Relaxed structures: Ge4SeTe3

Biaxial strain was applied to Ge4SeTe3 in the (001) plane. Positive strain is tensile. Indices refer to the conventional cell of the ordered crystal (Pmc21). The atoms and the rest of the lattice relaxed, so that the only stress is the imposed one.

Ge4SeTe3 (Pmc21), relaxed in rev-vdW-DF2 (VASP):
{"group": "Pmc2_1", "cell": {"a": 8.329, "b": 4.219, "c": 12.053}, "sites": [["Ge", "2a", 0, 0.4778, 0.6457], ["Ge", "2b", 0.5, 0.48, 0.6335], ["Ge", "4c", 0.2392, 0.0445, 0.8818], ["Se", "2a", 0, 0.4825, 0.8616], ["Te", "2b", 0.5, 0.495, 0.8659], ["Te", "4c", 0.2497, 0.031, 0.1149]]}

Ge4SeTe3 (Pmc21), -1.5% biaxial strain in the (001) plane, relaxed in r2SCAN+rVV10 (VASP):
{"group": "Pmc2_1", "cell": {"a": 8.127, "b": 4.185, "c": 11.99}, "sites": [["Ge", "2a", 0, 0.4738, 0.6465], ["Ge", "2b", 0.5, 0.477, 0.6342], ["Ge", "4c", 0.2395, 0.0473, 0.8826], ["Se", "2a", 0, 0.4777, 0.86], ["Te", "2b", 0.5, 0.4935, 0.8652], ["Te", "4c", 0.2494, 0.0364, 0.1145]]}

Ge4SeTe3 (Pmc21), -1.5% biaxial strain in the (001) plane, relaxed in rev-vdW-DF2 (VASP):
{"group": "Pmc2_1", "cell": {"a": 8.198, "b": 4.163, "c": 12.053}, "sites": [["Ge", "2a", 0, 0.4807, 0.6461], ["Ge", "2b", 0.5, 0.4816, 0.6335], ["Ge", "4c", 0.2384, 0.0336, 0.8816], ["Se", "2a", 0, 0.4873, 0.8622], ["Te", "2b", 0.5, 0.4962, 0.8661], ["Te", "4c", 0.2495, 0.0218, 0.1145]]}

Ge4SeTe3 (Pmc21), +1.5% biaxial strain in the (001) plane, relaxed in r2SCAN+rVV10 (VASP):
{"group": "Pmc2_1", "cell": {"a": 8.374, "b": 4.312, "c": 12.015}, "sites": [["Ge", "2a", 0, 0.4863, 0.6459], ["Ge", "2b", 0.5, 0.4953, 0.6352], ["Ge", "4c", 0.2412, 0.0826, 0.8825], ["Se", "2a", 0, 0.4825, 0.8589], ["Te", "2b", 0.5, 0.493, 0.3649], ["Te", "4c", 0.2491, 0.065, 0.115]]}

Ge4SeTe3 (Pmc21), +1.5% biaxial strain in the (001) plane, relaxed in rev-vdW-DF2 (VASP):
{"group": "Pmc2_1", "cell": {"a": 8.448, "b": 4.289, "c": 12.063}, "sites": [["Ge", "2a", 0, 0.4877, 0.6453], ["Ge", "2b", 0.5, 0.4928, 0.6341], ["Ge", "4c", 0.24, 0.0675, 0.8816], ["Se", "2a", 0, 0.4873, 0.8609], ["Te", "2b", 0.5, 0.496, 0.3658], ["Te", "4c", 0.2496, 0.0469, 0.1154]]}

Ge4SeTe3 (Pmc21), +3% biaxial strain in the (001) plane, relaxed in r2SCAN+rVV10 (VASP):
{"group": "Pmc2_1", "cell": {"a": 8.498, "b": 4.376, "c": 12.025}, "sites": [["Ge", "2a", 0, 0.4829, 0.6456], ["Ge", "2b", 0.5, 0.4963, 0.6357], ["Ge", "4c", 0.2419, 0.0958, 0.8828], ["Se", "2a", 0, 0.4815, 0.8582], ["Te", "2b", 0.5, 0.4895, 0.3647], ["Te", "4c", 0.2487, 0.0799, 0.1152]]}

Ge4SeTe3 (Pmc21), +3% biaxial strain in the (001) plane, relaxed in rev-vdW-DF2 (VASP):
{"group": "Pmc2_1", "cell": {"a": 8.573, "b": 4.353, "c": 12.072}, "sites": [["Ge", "2a", 0, 0.4901, 0.6451], ["Ge", "2b", 0.5, 0.4985, 0.6345], ["Ge", "4c", 0.2409, 0.0849, 0.8816], ["Se", "2a", 0, 0.4889, 0.8603], ["Te", "2b", 0.5, 0.4895, 0.3657], ["Te", "4c", 0.2494, 0.0601, 0.1155]]}

Ge4SeTe3 (Pmc21), +3% biaxial strain in the (001) plane, other dimensions held, relaxed in r2SCAN+rVV10 (VASP):
{"group": "Pmc2_1", "cell": {"a": 8.498, "b": 4.376, "c": 12.004}, "sites": [["Ge", "2a", 0, 0.4836, 0.6455], ["Ge", "2b", 0.5, 0.4969, 0.6355], ["Ge", "4c", 0.242, 0.0955, 0.8827], ["Se", "2a", 0, 0.4812, 0.8583], ["Te", "2b", 0.5, 0.4896, 0.3648], ["Te", "4c", 0.2488, 0.0792, 0.1153]]}

Ge4SeTe3 (Pmc21), +3% biaxial strain in the (001) plane, other dimensions held, relaxed in rev-vdW-DF2 (VASP):
{"group": "Pmc2_1", "cell": {"a": 8.573, "b": 4.353, "c": 12.051}, "sites": [["Ge", "2a", 0, 0.4893, 0.6449], ["Ge", "2b", 0.5, 0.4974, 0.6343], ["Ge", "4c", 0.2409, 0.0831, 0.8816], ["Se", "2a", 0, 0.4873, 0.8604], ["Te", "2b", 0.5, 0.4911, 0.3657], ["Te", "4c", 0.2494, 0.0602, 0.1158]]}
